Relaxed structures: Ga4TeSe3

In Ga4TeSe3, one Te atom in 4 was replaced by As, Sb or I. All runs used one cell of 32 atoms, in which the atoms and the lattice relaxed.

As substituting for Te in Ga4TeSe3 (P21/m), 1 in 4, relaxed in r2SCAN+D3(BJ):
32
Lattice="-6.6385 -3.842 0.0103 6.6385 -3.842 -0.0103 -0.0312 3.842 16.0083" pbc="T T T"
Se 0.565 -4.793 1.619
Se -2.751 -2.882 1.615
Se 3.886 -2.882 1.634
Se 0.565 -0.97 1.619
Ga -0.525 -6.724 2.72
Ga 2.78 -4.811 2.74
Ga -3.859 -4.794 2.751
Ga -0.545 -2.882 2.757
Ga -0.635 -2.882 5.211
Ga -3.842 -1.086 5.192
Ga 2.796 -0.835 5.182
Ga -0.474 0.961 5.154
Se 0.577 -4.793 6.216
Se 0.577 -0.97 6.216
As -2.762 -2.882 6.347
Te 3.88 -2.882 6.39
Te -3.916 -0.974 9.527
Te 2.722 -0.947 9.517
Se -0.603 -2.882 9.729
Se -0.605 0.961 9.747
Ga -2.757 -2.882 10.879
Ga -6.176 -0.957 10.866
Ga 0.462 -0.964 10.856
Ga -2.776 0.961 10.864
Ga -2.8 -2.882 13.306
Ga 0.498 -0.963 13.292
Ga -2.808 0.961 13.293
Ga 0.498 2.884 13.292
Se -0.59 -2.882 14.427
Se -3.919 -0.96 14.402
Se 2.719 -0.961 14.392
Se -0.596 0.961 14.41

As substituting for Te in Ga4TeSe3 (P21/m), 1 in 4, relaxed in rVV10:
32
Lattice="-6.7967 -3.9336 0.0186 6.7967 -3.9336 -0.0186 -0.0518 3.9336 16.04" pbc="T T T"
Se 0.574 -4.907 1.565
Se -2.819 -2.95 1.567
Se 3.976 -2.95 1.575
Se 0.574 -0.993 1.565
Ga -0.538 -6.884 2.692
Ga -3.954 -4.909 2.731
Ga 2.843 -4.925 2.712
Ga -0.558 -2.95 2.739
Ga -0.659 -2.95 5.247
Ga -3.93 -1.12 5.224
Ga 2.867 -0.847 5.206
Ga -0.486 0.983 5.178
Se 0.593 -4.909 6.268
Se 0.593 -0.991 6.268
As -2.83 -2.95 6.427
Te 3.974 -2.95 6.427
Te -4.031 -0.998 9.516
Te 2.766 -0.969 9.497
Se -0.641 -2.95 9.704
Se -0.641 0.983 9.722
Ga 0.452 -4.913 10.857
Ga -2.842 -2.95 10.89
Ga 0.452 -0.987 10.857
Ga -2.861 0.983 10.873
Ga 0.491 -0.986 13.346
Ga 3.914 0.983 13.349
Ga 0.491 2.953 13.346
Ga -2.891 0.983 13.353
Se -0.619 -2.95 14.51
Se -4.029 -0.982 14.487
Se 2.767 -0.984 14.468
Se -0.625 0.983 14.494

Sb substituting for Te in Ga4TeSe3 (P21/m), 1 in 4, relaxed in r2SCAN+D3(BJ):
32
Lattice="-6.6938 -3.7897 0.0428 6.6938 -3.7897 -0.0428 -0.1066 3.7897 16.3895" pbc="T T T"
Se 0.583 -4.737 1.61
Se -2.74 -2.842 1.632
Se 3.933 -2.842 1.625
Se 0.583 -0.948 1.61
Ga -0.521 -6.632 2.747
Ga 2.807 -4.754 2.719
Ga -3.886 -4.72 2.762
Ga -0.516 -2.842 2.776
Ga 2.774 -0.816 5.147
Ga -0.554 -2.842 5.215
Ga -3.92 -1.079 5.19
Ga -0.472 0.947 5.18
Se 0.625 -4.739 6.278
Se 0.625 -0.945 6.278
Te 3.948 -2.842 6.472
Sb -2.673 -2.842 6.731
Te 2.623 -0.949 9.836
Te -4.071 -0.946 9.878
Se -0.717 -2.842 10.086
Se -0.72 0.947 10.08
Ga -2.884 -2.842 11.222
Ga -6.32 -0.949 11.247
Ga 0.374 -0.946 11.205
Ga -2.882 0.947 11.227
Ga 0.415 -0.947 13.636
Ga 3.778 0.947 13.607
Ga 0.415 2.841 13.636
Ga -2.914 0.947 13.655
Se 2.65 -0.947 14.725
Se -0.695 -2.842 14.769
Se -4.044 -0.948 14.768
Se -0.694 0.947 14.771

Sb substituting for Te in Ga4TeSe3 (P21/m), 1 in 4, relaxed in rVV10:
32
Lattice="-6.854 -3.8811 0.0495 6.854 -3.8811 -0.0495 -0.1257 3.8811 16.3695" pbc="T T T"
Se 0.603 -4.852 1.553
Se -2.798 -2.911 1.583
Se 4.037 -2.911 1.566
Se 0.603 -0.97 1.553
Ga -0.522 -6.792 2.718
Ga 2.882 -4.867 2.685
Ga -3.972 -4.835 2.734
Ga -0.516 -2.911 2.754
Ga -0.566 -2.911 5.245
Ga -4.002 -1.107 5.213
Ga 2.852 -0.833 5.164
Ga -0.472 0.97 5.204
Se 0.652 -4.854 6.327
Se 0.652 -0.968 6.327
Te 4.057 -2.911 6.508
Sb -2.728 -2.911 6.79
Te -4.196 -0.967 9.815
Te 2.658 -0.974 9.765
Se -0.763 -2.911 10.017
Se -0.767 0.97 10.01
Ga 0.357 -4.855 11.16
Ga -2.982 -2.911 11.184
Ga 0.357 -0.967 11.16
Ga -2.978 0.97 11.193
Ga 0.398 -0.969 13.642
Ga 3.844 0.97 13.612
Ga 0.398 2.91 13.642
Ga -3.009 0.97 13.67
Se -0.735 -2.911 14.802
Se -4.166 -0.972 14.805
Se 2.688 -0.969 14.755
Se -0.734 0.97 14.806

I substituting for Te in Ga4TeSe3 (P21/m), 1 in 4, relaxed in r2SCAN+D3(BJ):
32
Lattice="-6.665 -3.843 0.0375 6.665 -3.843 -0.0375 -0.0935 3.843 16.3617" pbc="T T T"
Se 0.556 -4.82 1.592
Se 3.917 -2.882 1.6
Se 0.556 -0.945 1.592
Se -2.759 -2.882 1.687
Ga -0.528 -6.725 2.745
Ga 2.771 -4.785 2.693
Ga -0.5 -2.882 2.707
Ga 2.771 -0.979 2.693
Ga 2.656 -4.623 5.123
Ga -0.276 -2.882 5.138
Ga 2.656 -1.141 5.123
Ga 6.18 -2.882 5.151
Se 0.573 -4.828 6.382
Se 0.573 -0.936 6.382
I -2.732 -2.882 6.48
Te 3.965 -2.882 6.586
Te 2.645 -0.958 9.835
Te -4.02 -0.963 9.872
Se -0.686 -2.882 10.052
Se -0.685 0.961 10.058
Ga -2.846 -2.882 11.212
Ga -6.283 -0.959 11.22
Ga 0.382 -0.962 11.182
Ga -2.849 0.961 11.209
Ga 0.433 -0.962 13.617
Ga -2.878 0.961 13.639
Ga 3.789 0.961 13.604
Ga 0.433 2.883 13.617
Se -3.999 -0.961 14.745
Se 2.666 -0.96 14.708
Se -0.656 -2.882 14.754
Se -0.656 0.961 14.751

I substituting for Te in Ga4TeSe3 (P21/m), 1 in 4, relaxed in rVV10:
32
Lattice="-6.8256 -3.9452 0.0416 6.8256 -3.9452 -0.0416 -0.1059 3.9452 16.3565" pbc="T T T"
Se 0.561 -4.942 1.542
Se 4.009 -2.959 1.543
Se 0.561 -0.975 1.542
Se -2.833 -2.959 1.624
Ga 2.84 -4.915 2.648
Ga -0.542 -6.904 2.722
Ga -3.986 -4.948 2.689
Ga -0.529 -2.959 2.668
Ga 2.735 -4.758 5.144
Ga 2.735 -1.159 5.144
Ga -0.303 -2.959 5.16
Ga -0.489 0.986 5.22
Se 0.591 -4.945 6.436
Se 0.591 -0.972 6.436
I -2.797 -2.959 6.536
Te 4.062 -2.959 6.639
Te -4.127 -0.992 9.828
Te 2.699 -0.981 9.787
Se -0.714 -2.959 9.996
Se -0.711 0.986 10.001
Ga 0.379 -4.929 11.152
Ga -2.923 -2.959 11.192
Ga 0.379 -0.989 11.152
Ga -2.928 0.986 11.18
Ga 0.433 -0.987 13.639
Ga 3.873 0.986 13.63
Ga 0.433 2.959 13.639
Ga -2.955 0.986 13.662
Se -0.675 -2.959 14.804
Se -4.103 -0.985 14.795
Se 2.722 -0.988 14.753
Se -0.679 0.986 14.8
